Relaxed structures: Zr4CuGa

One point defect at a time was put into Zr4CuGa: Zr-on-Ga antisite; Cu-on-Zr antisite; Ga-on-Zr antisite. The perfect cell has 24 atoms. Its lattice was held, and the atoms relaxed.

Zr4CuGa (I422), relaxed in PBEsol:
{"group": "I422", "cell": {"a": 6.813, "c": 4.909}, "sites": [["Cu", "2a", 0, 0, 0], ["Ga", "2b", 0, 0, 0.5], ["Zr", "8j", 0.1546, 0.3454, 0.25]]}

A neutral Zr-on-Ga antisite in Zr4CuGa (I422), 24-atom cell, relaxed in r2SCAN:
{"group": "I422", "cell": {"a": 9.748, "c": 9.909}, "sites": [["Cu", "4c", 0, 0.5, 0], ["Cu", "4e", 0, 0, 0.245], ["Ga", "2a", 0, 0, 0], ["Ga", "4d", 0, 0.5, 0.25], ["Zr", "2b", 0, 0, 0.5], ["Zr", "16k", 0.093, 0.2473, 0.1258], ["Zr", "16k", 0.0986, 0.2575, 0.6258]]}

A neutral Zr-on-Ga antisite in Zr4CuGa (I422), 24-atom cell, relaxed in PBEsol:
{"group": "I422", "cell": {"a": 9.635, "c": 9.818}, "sites": [["Cu", "4c", 0, 0.5, 0], ["Cu", "4e", 0, 0, 0.2445], ["Ga", "2a", 0, 0, 0], ["Ga", "4d", 0, 0.5, 0.25], ["Zr", "2b", 0, 0, 0.5], ["Zr", "16k", 0.0929, 0.248, 0.1254], ["Zr", "16k", 0.0977, 0.2565, 0.6265]]}

A neutral Cu-on-Zr antisite in Zr4CuGa (I422), 24-atom cell, relaxed in r2SCAN:
24
Lattice="0 6.8932 -4.9547 0 6.8932 4.9547 6.8932 0 -4.9547" pbc="T T T"
Zr 4.511 5.828 -6.239
Zr 5.841 9.287 -6.2
Cu 6.876 6.876 -4.977
Ga 3.421 3.505 -4.93
Cu 0.08 6.867 -4.926
Ga 3.452 10.305 -4.948
Zr 4.541 1.095 -3.716
Zr 5.834 4.507 -3.706
Cu 2.371 5.817 -3.716
Zr 4.43 7.876 -3.716
Zr 1.06 9.28 -3.726
Zr 5.813 11.39 -3.714
Cu 3.42 3.527 -2.506
Ga 0.058 6.868 -2.502
Ga 6.858 6.898 -2.484
Cu 3.43 10.323 -2.455
Zr 2.359 1.081 -1.293
Zr 1.096 4.526 -1.243
Zr 4.528 5.806 -1.185
Zr 2.382 7.958 -1.193
Zr 5.84 9.288 -1.232
Zr 1.08 11.436 -1.234
Zr 2.387 5.834 1.239
Zr 1.05 9.26 1.236

A neutral Cu-on-Zr antisite in Zr4CuGa (I422), 24-atom cell, relaxed in PBEsol:
24
Lattice="0 6.8128 -4.9088 0 6.8128 4.9088 6.8128 0 -4.9088" pbc="T T T"
Zr 4.466 5.768 -6.18
Zr 5.767 9.172 -6.145
Ga 3.38 3.475 -4.883
Cu 0.081 6.784 -4.888
Cu 6.798 6.803 -4.929
Ga 3.416 10.187 -4.898
Zr 4.496 1.09 -3.682
Zr 5.764 4.457 -3.671
Cu 2.314 5.72 -3.682
Zr 4.361 7.767 -3.682
Zr 1.051 9.17 -3.692
Zr 5.748 11.264 -3.679
Cu 3.378 3.488 -2.475
Ga 0.068 6.787 -2.48
Ga 6.781 6.823 -2.465
Cu 3.396 10.204 -2.434
Zr 2.335 1.073 -1.275
Zr 1.08 4.471 -1.223
Zr 4.48 5.741 -1.179
Zr 2.361 7.872 -1.183
Zr 5.766 9.174 -1.218
Zr 1.064 11.299 -1.231
Zr 2.357 5.763 1.227
Zr 1.045 9.155 1.224

A neutral Ga-on-Zr antisite in Zr4CuGa (I422), 24-atom cell, relaxed in r2SCAN:
24
Lattice="0 6.8932 -4.9547 0 6.8932 4.9547 6.8932 0 -4.9547" pbc="T T T"
Ga 6.853 6.896 -7.412
Zr 4.479 5.815 -6.186
Zr 5.834 9.315 -6.2
Cu 6.885 6.886 -4.962
Cu 0.038 6.859 -4.912
Zr 4.511 1.064 -3.716
Zr 5.848 4.511 -3.723
Ga 2.455 5.902 -3.716
Zr 4.524 7.971 -3.716
Zr 1.064 9.295 -3.709
Zr 5.791 11.393 -3.717
Cu 3.412 3.484 -2.52
Ga 6.882 6.883 -2.465
Cu 3.439 10.331 -2.47
Zr 2.357 1.059 -1.235
Zr 1.08 4.537 -1.236
Zr 4.506 5.804 -1.242
Zr 2.368 7.926 -1.246
Zr 5.869 9.281 -1.232
Zr 1.09 11.42 -1.242
Ga 3.436 3.435 -0.013
Ga 3.449 10.299 -0.02
Zr 2.389 5.835 1.239
Zr 1.053 9.238 1.24

A neutral Ga-on-Zr antisite in Zr4CuGa (I422), 24-atom cell, relaxed in PBEsol:
24
Lattice="0 6.8128 -4.9088 0 6.8128 4.9088 6.8128 0 -4.9088" pbc="T T T"
Ga 6.782 6.813 -7.347
Zr 4.433 5.754 -6.125
Zr 5.761 9.199 -6.145
Cu 0.039 6.776 -4.873
Cu 6.807 6.809 -4.914
Zr 4.461 1.055 -3.682
Zr 5.779 4.46 -3.686
Ga 2.407 5.814 -3.682
Zr 4.468 7.874 -3.682
Zr 1.054 9.185 -3.677
Zr 5.727 11.261 -3.683
Cu 3.37 3.446 -2.49
Ga 6.805 6.804 -2.444
Cu 3.402 10.214 -2.449
Zr 2.336 1.051 -1.221
Zr 1.062 4.48 -1.223
Zr 4.458 5.742 -1.233
Zr 2.347 7.839 -1.238
Zr 5.793 9.167 -1.219
Zr 1.074 11.282 -1.232
Ga 3.398 3.399 -0.01
Ga 3.406 10.189 -0.017
Zr 2.356 5.762 1.227
Zr 1.042 9.133 1.228
